Relaxed structures: La4Rh3

One point defect at a time was put into La4Rh3: Rh vacancy; Rh interstitial; La interstitial. The perfect cell has 28 atoms. Its lattice was held, and the atoms relaxed.

La4Rh3 (I-43d), relaxed in r2SCAN:
{"group": "I-43d", "cell": {"a": 8.989}, "sites": [["La", "16c", 0.0534, 0.4466, 0.5534], ["Rh", "12b", 0, 0.25, 0.875]]}

La4Rh3 (I-43d), relaxed in PBEsol:
{"group": "I-43d", "cell": {"a": 8.839}, "sites": [["La", "16c", 0.0574, 0.4426, 0.5574], ["Rh", "12b", 0, 0.25, 0.875]]}

A neutral Rh vacancy in La4Rh3 (I-43d), 28-atom cell, relaxed in r2SCAN:
{"group": "P-4", "cell": {"a": 8.989, "c": 8.989}, "sites": [["La", "4h", 0.0549, 0.694, 0.9303], ["La", "4h", 0.0569, 0.7988, 0.3316], ["La", "4h", 0.1978, 0.4492, 0.5749], ["La", "4h", 0.3011, 0.4471, 0.1776], ["Rh", "1d", 0.5, 0.5, 0.5], ["Rh", "2g", 0, 0.5, 0.2482], ["Rh", "4h", 0.12, 0.7553, 0.637], ["Rh", "4h", 0.2417, 0.3641, 0.8784]]}

A neutral Rh vacancy in La4Rh3 (I-43d), 28-atom cell, relaxed in PBEsol:
{"group": "P-4", "cell": {"a": 8.839, "c": 8.839}, "sites": [["La", "4h", 0.0586, 0.6917, 0.9351], ["La", "4h", 0.0615, 0.8021, 0.3288], ["La", "4h", 0.1938, 0.4468, 0.5713], ["La", "4h", 0.3054, 0.4441, 0.1815], ["Rh", "1d", 0.5, 0.5, 0.5], ["Rh", "2g", 0, 0.5, 0.2472], ["Rh", "4h", 0.1207, 0.7558, 0.6372], ["Rh", "4h", 0.2422, 0.3675, 0.8786]]}

A neutral Rh interstitial in La4Rh3 (I-43d), 28-atom cell, relaxed in r2SCAN:
{"group": "P-4", "cell": {"a": 8.989, "c": 8.989}, "sites": [["La", "4h", 0.0461, 0.6957, 0.9444], ["La", "4h", 0.0691, 0.7904, 0.3448], ["La", "4h", 0.1973, 0.4549, 0.5741], ["La", "4h", 0.3054, 0.4379, 0.1774], ["Rh", "1d", 0.5, 0.5, 0.5], ["Rh", "2e", 0, 0, 0.1447], ["Rh", "2g", 0, 0.5, 0.2441], ["Rh", "4h", 0.1167, 0.7574, 0.6445], ["Rh", "4h", 0.2563, 0.3784, 0.8752]]}

A neutral Rh interstitial in La4Rh3 (I-43d), 28-atom cell, relaxed in PBEsol:
{"group": "P-4", "cell": {"a": 8.839, "c": 8.839}, "sites": [["La", "4h", 0.0482, 0.6935, 0.9519], ["La", "4h", 0.0768, 0.7926, 0.3461], ["La", "4h", 0.1933, 0.4535, 0.5725], ["La", "4h", 0.3083, 0.4343, 0.1824], ["Rh", "1d", 0.5, 0.5, 0.5], ["Rh", "2e", 0, 0, 0.1458], ["Rh", "2g", 0, 0.5, 0.2511], ["Rh", "4h", 0.1215, 0.76, 0.6501], ["Rh", "4h", 0.2566, 0.3791, 0.8764]]}

A neutral La interstitial in La4Rh3 (I-43d), 28-atom cell, relaxed in r2SCAN:
29
Lattice="-8.9889 0 0 0 -8.9889 0 0 0 8.9889" pbc="T T T"
Rh -2.356 -3.81 0.028
La -5.144 -2.822 0.249
La -4.91 -5.867 0.374
La -3.888 -0.143 1.197
La -7.413 -7.525 1.616
La -1.593 -6.388 1.838
Rh -7.548 -4.648 2.002
Rh -1.047 -0.241 2.315
La -7.545 -1.942 2.53
La -2.007 -2.991 2.666
Rh -4.407 -6.942 2.774
Rh -4.745 -1.985 3.417
La -5.141 -4.616 3.968
Rh -6.326 -8.506 4.099
Rh -2.334 -5.746 4.474
La -3.389 -8.876 4.679
La -0.067 -8.418 4.899
La -8.662 -4.837 4.919
Rh -0.344 -2.191 5.274
La -6.502 -1.775 6.176
La -2.809 -2.945 6.392
La -6.085 -7.191 6.507
Rh -5.636 -4.349 6.884
La -2.338 -6.378 7.121
Rh -3.752 -8.963 7.394
Rh -8.654 -7.163 7.692
La -0.717 -0.677 8.407
La -8.49 -4.328 8.457
Rh -6.492 -0.323 8.621

A neutral La interstitial in La4Rh3 (I-43d), 28-atom cell, relaxed in PBEsol:
29
Lattice="-8.8391 0 0 0 -8.8391 0 0 0 8.8391" pbc="T T T"
La -5.136 -2.746 0.275
La -4.861 -5.775 0.386
La -3.791 -0.149 1.222
La -7.309 -7.394 1.578
La -1.531 -6.295 1.808
Rh -7.518 -4.568 2.008
Rh -1.021 -0.292 2.354
La -7.473 -1.863 2.48
La -1.992 -3.028 2.606
Rh -4.283 -6.805 2.794
Rh -4.67 -1.949 3.363
La -5.148 -4.518 3.864
Rh -6.146 -8.404 3.975
Rh -2.323 -5.653 4.464
La -3.164 -8.778 4.613
La -8.801 -8.116 4.854
La -8.535 -4.675 4.88
Rh -0.439 -2.026 5.107
La -6.408 -1.679 6.049
La -2.846 -2.988 6.235
La -5.79 -7.034 6.309
Rh -5.657 -4.222 6.78
La -2.258 -6.327 7.084
Rh -3.664 -0.056 7.299
Rh -8.414 -7.105 7.558
La -0.734 -0.751 8.212
La -8.357 -4.279 8.278
Rh -6.38 -0.253 8.426
Rh -2.357 -3.81 8.833
